Computed properties of LaSiO3F (P-62m)

This crystal was built from LaCO3F (P-62m) by replacing C by Si.

Method
We optimised the atoms and lattice with plane-wave r2SCAN in VASP, keeping the symmetry. We then ran the hybrid HSE06 (VASP) on the result. For comparison we relaxed it with PBEsol (VASP) and the machine-learned potential SevenNet-l3i5.

Computing times, on virtual CPUs of a shared AMD EPYC server
Method | k-points | One run
r2SCAN (VASP) | 3×3×4 | 2.6 min on 16 CPUs
PBEsol (VASP) | 3×3×4 | 3.1 min on 2 CPUs
MN12-SX (VASP) | 2×2×2 | 4.3 min on 8 CPUs
HSE06 (VASP) | 2×2×2 | 3.7 min on 8 CPUs
HSE06+BSE (VASP) | 4×4×4 | 20 min on 16 CPUs
SevenNet-l3i5 | n/a | 1.3 s on 1 CPU
One run is the wall time to compute the 18-atom cell from scratch, at fixed geometry with those k-points, plus any analysis of its bands, orbitals and charges, which differs between methods. The time of a method with +BSE in its name includes its semilocal bands and screening, but not the run whose gap it borrows.

A machine-learned potential finds that this structure, once disturbed, distorts and gains at least 278 meV per atom.

Structure
data_LaSiO3F
_symmetry_space_group_name_H-M 'P-62m'
_symmetry_Int_Tables_number 189
_cell_length_a 7.241
_cell_length_b 7.241
_cell_length_c 5.476
_cell_angle_alpha 90
_cell_angle_beta 90
_cell_angle_gamma 120
loop_
_atom_site_label
_atom_site_fract_x
_atom_site_fract_y
_atom_site_fract_z
Si1 0 0.6151 0.5
O1 0 0.3956 0.5
O2 0 0.7033 0.2396
F1 0 0 0
F2 0.3333 0.6667 0
La1 0 0.3186 0

Si has 3 O at 1.56 to 1.59 Å.

Properties
Property | Method and value
Band gap (eV) | r2SCAN gives 4.17, HSE06 gives 5.28, PBEsol gives 3.43
Formation energy (eV/atom) | r2SCAN gives −3.364, PBEsol gives −3.133, SevenNet-l3i5 gives −3.068
Volume per atom (Å³) | r2SCAN gives 13.82, PBEsol gives 13.51, SevenNet-l3i5 gives 14.08
Harmonic-mean electron mass (m_e) | r2SCAN gives 0.530, PBEsol gives 0.503
Harmonic-mean hole mass (m_e) | PBEsol gives 2.49

In r2SCAN the gap is indirect; the valence edge is mainly O p; the conduction edge is mainly O s and O p. mBJ in the program VASP has no result, as it failed a test of convergence.